Computed properties of Ti3FeN (Cmcm)

The starting structure is a calculated one from the Open Quantum Materials Database.

The geometry is from r2SCAN (our DFT code, 500 eV cutoff) under symmetry constraints. Single-point runs followed with the hybrid HSE06 (our DFT code). Values from PBEsol (our DFT code) and the machine-learned potential PET-OMat-S follow a separate relaxation.

Computing times, on virtual CPUs of a shared AMD EPYC server
Method | k-points | One run
r2SCAN (our DFT code) | 12×12×4 | 1.8 min on 1 CPU
r2SCAN (VASP) | 12×12×4 | not given
PBEsol (our DFT code) | 12×12×4 | 72 s on 1 CPU
r2SCAN+rVV10 (our DFT code) | 12×12×4 | 76 s on 1 CPU
HSE06 (our DFT code) | 11×11×4 | 78 s on 8 CPUs
PET-OMat-S | n/a | under 1 s on 1 CPU
PBEsol+DMFT (w2dynamics) | 12×12×4 | not given
One run is the wall time to compute the 10-atom cell from scratch, at fixed geometry with those k-points, plus any analysis of its bands, orbitals and charges, which differs between methods. DMFT's k-points and times are for primitive cells, which can have fewer atoms, and one run covers its bands and all the iterations of its loop.

The properties listed below are for a state with no moment on Fe. HSE06 tends to make a metal's bands too wide and its moments too large, so a GGA is often nearer to measurement. The density of states is a broadened average over interpolated bands, and can be 20% or more from the value at the Fermi level itself.

The crystal is orthorhombic (Cmcm). Its primitive cell in fractional coordinates:
a, b, c = 5.408, 5.408, 8.076 Å; α, β, γ = 90°, 90°, 147.93°
N 0 0 0
N 0 0 0.5
Ti 0.9383 0.0617 0.25
Ti 0.0617 0.9383 0.75
Ti 0.6328 0.3672 0.0609
Ti 0.3672 0.6328 0.9391
Ti 0.3672 0.6328 0.5609
Ti 0.6328 0.3672 0.4391
Fe 0.2553 0.7447 0.25
Fe 0.7447 0.2553 0.75

At 0 K, PBEsol finds no imaginary vibration at the zone centre.

Property | r2SCAN | HSE06 | PBEsol | PET-OMat-S
Formation energy (eV/atom) | −0.890 | n/a | −0.990 | −0.915
Volume per atom (Å³) | 12.54 | n/a | 12.27 | 12.70
Bulk modulus (GPa) | n/a | n/a | 205 | 183
Density of states at E_F (states/eV per atom) | 0.60 | 0.31 | 0.78 | n/a
Shear modulus (GPa) | n/a | n/a | 104 | 79
Debye temperature from elasticity (K) | n/a | n/a | 609 | 536
Highest phonon at Γ (cm⁻¹) | n/a | n/a | 558 | 522

It has no band gap in r2SCAN, and the states at the Fermi level are mainly Ti d. It has none in HSE06 either. Dynamical mean-field theory (PBEsol+DMFT in w2dynamics; U = 7.2 eV and J = 0.82 eV on Fe d; U = 4.6 eV and J = 0.57 eV on Ti d; a static U of 6 eV on N p) describes the paramagnet at 600 K. Such results depend on U and J, and some true Mott insulators stay metals. The paramagnet is a Fermi liquid. It has a mass enhancement of 1.2 and no large unscreened d moment.